Relaxed structures: GeSi5N8

Biaxial strain was applied to GeSi5N8 in the (010) plane. Positive strain is tensile. Indices refer to the conventional cell of the ordered crystal (Pm). On the hexagonal axes of the simpler crystal in which Si and Ge aren't told apart, (010) is of the type {0001}. The atoms and the rest of the lattice relaxed, so that the only stress is the imposed one.

GeSi5N8 (Pm), -1.5% biaxial strain in the (010) plane, relaxed in PBEsol (VASP):
{"group": "Pm", "cell": {"a": 7.561, "b": 2.959, "c": 7.588, "beta": 119.74}, "sites": [["Ge", "1a", 0.2333, 0, 0.8305], ["N", "1a", 0.3349, 0, 0.3064], ["N", "1a", 0.337, 0, 0.6612], ["N", "1a", 0.6991, 0, 0.0285], ["N", "1a", 0.9598, 0, 0.6581], ["N", "1b", 0.0294, 0.5, 0.3266], ["N", "1b", 0.2997, 0.5, 0.9835], ["N", "1b", 0.6664, 0.5, 0.3314], ["N", "1b", 0.673, 0.5, 0.7018], ["Si", "1a", 0.1714, 0, 0.404], ["Si", "1a", 0.5973, 0, 0.7664], ["Si", "1b", 0.4091, 0.5, 0.2415], ["Si", "1b", 0.7661, 0.5, 0.1706], ["Si", "1b", 0.8237, 0.5, 0.5895]]}

GeSi5N8 (Pm), +1.5% biaxial strain in the (010) plane, relaxed in PBEsol (VASP):
{"group": "Pm", "cell": {"a": 7.792, "b": 2.921, "c": 7.819, "beta": 119.74}, "sites": [["Ge", "1a", 0.2304, 0, 0.8253], ["N", "1a", 0.3344, 0, 0.3049], ["N", "1a", 0.337, 0, 0.6608], ["N", "1a", 0.6994, 0, 0.0294], ["N", "1a", 0.9589, 0, 0.6597], ["N", "1b", 0.03, 0.5, 0.3285], ["N", "1b", 0.3032, 0.5, 0.9826], ["N", "1b", 0.6663, 0.5, 0.3321], ["N", "1b", 0.671, 0.5, 0.701], ["Si", "1a", 0.1759, 0, 0.4052], ["Si", "1a", 0.5954, 0, 0.7692], ["Si", "1b", 0.4103, 0.5, 0.2374], ["Si", "1b", 0.7689, 0.5, 0.1752], ["Si", "1b", 0.8189, 0.5, 0.5887]]}

GeSi5N8 (Pm), +3% biaxial strain in the (010) plane, relaxed in PBEsol (VASP):
{"group": "Pm", "cell": {"a": 7.907, "b": 2.907, "c": 7.934, "beta": 119.74}, "sites": [["Ge", "1a", 0.2292, 0, 0.8235], ["N", "1a", 0.3344, 0, 0.3045], ["N", "1a", 0.3371, 0, 0.6607], ["N", "1a", 0.6998, 0, 0.0299], ["N", "1a", 0.9583, 0, 0.66], ["N", "1b", 0.0306, 0.5, 0.3292], ["N", "1b", 0.3039, 0.5, 0.9822], ["N", "1b", 0.6662, 0.5, 0.3322], ["N", "1b", 0.6704, 0.5, 0.7008], ["Si", "1a", 0.1777, 0, 0.4058], ["Si", "1a", 0.5948, 0, 0.7702], ["Si", "1b", 0.4107, 0.5, 0.2359], ["Si", "1b", 0.77, 0.5, 0.1769], ["Si", "1b", 0.8171, 0.5, 0.5882]]}

GeSi5N8 (Pm), +3% biaxial strain in the (010) plane, other dimensions held, relaxed in PBEsol (VASP):
{"group": "Pm", "cell": {"a": 7.907, "b": 2.939, "c": 7.934, "beta": 119.74}, "sites": [["Ge", "1a", 0.2287, 0, 0.8235], ["N", "1a", 0.3344, 0, 0.3034], ["N", "1a", 0.3372, 0, 0.6607], ["N", "1a", 0.7008, 0, 0.0309], ["N", "1a", 0.9571, 0, 0.6599], ["N", "1b", 0.0317, 0.5, 0.3294], ["N", "1b", 0.3028, 0.5, 0.9811], ["N", "1b", 0.6662, 0.5, 0.3322], ["N", "1b", 0.6702, 0.5, 0.7017], ["Si", "1a", 0.178, 0, 0.4054], ["Si", "1a", 0.5952, 0, 0.7708], ["Si", "1b", 0.4103, 0.5, 0.2353], ["Si", "1b", 0.7706, 0.5, 0.1771], ["Si", "1b", 0.8169, 0.5, 0.5886]]}
